Relaxed structures: SrHg3

The amount of Ba in SrHg3 was varied, by putting it in place of one Sr atom in cells of 24 and 16 atoms. In each cell the atoms and the lattice relaxed.

Ba substituting for Sr in SrHg3 (P63/mmc), 16.7% Ba, relaxed in r2SCAN (VASP):
{"group": "R32", "cell": {"a": 12.195, "c": 15.602}, "sites": [["Ba", "3b", 0, 0, 0.5], ["Hg", "9d", 0, 0.8333, 0], ["Hg", "9e", 0, 0.5077, 0.5], ["Hg", "18f", 0.0031, 0.8148, 0.6679], ["Hg", "18f", 0.006, 0.5161, 0.8306], ["Sr", "6c", 0, 0, 0.1736], ["Sr", "9d", 0, 0.3367, 0]]}

Ba substituting for Sr in SrHg3 (P63/mmc), 16.7% Ba, relaxed in PBEsol (VASP):
{"group": "R32", "cell": {"a": 11.987, "c": 15.339}, "sites": [["Ba", "3a", 0, 0, 0], ["Hg", "9d", 0, 0.5081, 0], ["Hg", "9e", 0, 0.8347, 0.5], ["Hg", "18f", 0.004, 0.8145, 0.1672], ["Hg", "18f", 0.0063, 0.5168, 0.3309], ["Sr", "6c", 0, 0, 0.3254], ["Sr", "9e", 0, 0.3369, 0.5]]}

Ba substituting for Sr in SrHg3 (P63/mmc), 25% Ba, relaxed in r2SCAN (VASP):
{"group": "P-6m2", "cell": {"a": 7.039, "c": 10.481}, "sites": [["Ba", "1a", 0, 0, 0], ["Hg", "3j", 0.5122, 0.0243, 0], ["Hg", "3k", 0.509, 0.018, 0.5], ["Hg", "6n", 0.3607, 0.1804, 0.2552], ["Sr", "1b", 0, 0, 0.5], ["Sr", "2h", "1/3", "2/3", 0.2493]]}

Ba substituting for Sr in SrHg3 (P63/mmc), 25% Ba, relaxed in PBEsol (VASP):
{"group": "P-6m2", "cell": {"a": 6.91, "c": 10.324}, "sites": [["Ba", "1a", 0, 0, 0], ["Hg", "3j", 0.5125, 0.025, 0], ["Hg", "3k", 0.5098, 0.0196, 0.5], ["Hg", "6n", 0.3606, 0.1803, 0.2544], ["Sr", "1b", 0, 0, 0.5], ["Sr", "2h", "1/3", "2/3", 0.2494]]}
